Computed properties of Mn2TaS4 (C2/m)

This crystal was derived from Mn2VS4 (C2/m) by replacing V by Ta.

Quantum ESPRESSO relaxed the cell in PBEsol, with GBRV 1.5 ultrasoft PBEsol pseudopotentials, cutoffs of 50 Ry for the orbitals and 400 Ry for the density, and Gaussian smearing of 0.1 eV. That geometry also served for the hybrid HSE06 (VASP). A copy was also relaxed with the machine-learned potential SevenNet-0 and r2SCAN (VASP).

Computing times, on virtual CPUs of a shared AMD EPYC server
Method | k-points | One run
PBEsol (Quantum ESPRESSO) | 11×7×11 | 7.8 min on 16 CPUs
r2SCAN (VASP) | 11×7×11 | not given
TM (VASP) | 11×7×11 | not given
HSE06 (VASP) | 6×4×6 | not given
SevenNet-0 | n/a | under 1 s on 1 CPU
PBEsol+DMFT (w2dynamics) | 10×6×10 | not given
One run is the wall time to compute the 7-atom cell from scratch, at fixed geometry with those k-points, plus any analysis of its bands, orbitals and charges, which differs between methods. DMFT's k-points and times are for primitive cells, which can have fewer atoms, and one run covers its bands and all the iterations of its loop.

The formation energy's elemental references include antiferromagnetic fcc Mn and the S8 molecule. The density of states is a broadened average over interpolated bands, and can be 20% or more from the value at the Fermi level itself. The spins were started parallel, and another order may lie lower.

Monoclinic, C2/m (No. 12), with a = 12.619 Å, b = 3.212 Å, c = 5.921 Å, β = 116.7°
S 4i (0.1228, 0, 0.456), 4i (0.3596, 0, 0.033)
Ta 2a (0, 0, 0)
Mn 4i (0.2567, 0, 0.290)

Property | Method and value
Formation energy (eV/atom) | PBEsol gives −0.775, SevenNet-0 gives −0.712
Spin moment per atom (μB) | PBEsol gives 0.69, HSE06 gives 1.27, r2SCAN gives 1.33
Volume per atom (Å³) | PBEsol gives 15.32, SevenNet-0 gives 15.70
Bulk modulus (GPa) | SevenNet-0 gives 88
Density of states at E_F (states/eV per atom) | PBEsol gives 0.70, r2SCAN gives 0.22

It has no band gap in PBEsol. Dynamical mean-field theory (PBEsol+DMFT in w2dynamics; U = 6 eV and J = 0.76 eV on Mn d; a static U of 3 eV on S p) describes the paramagnet at 600 K. Such results depend on U and J, and some true Mott insulators stay metals. The paramagnet is a bad metal, in which d electrons of Mn scatter too strongly to form quasiparticles, so it has no mass enhancement. It has unscreened d moments of up to 3.0 μB.

At 0 K, SevenNet-0 finds no imaginary vibration in a supercell of 14 atoms.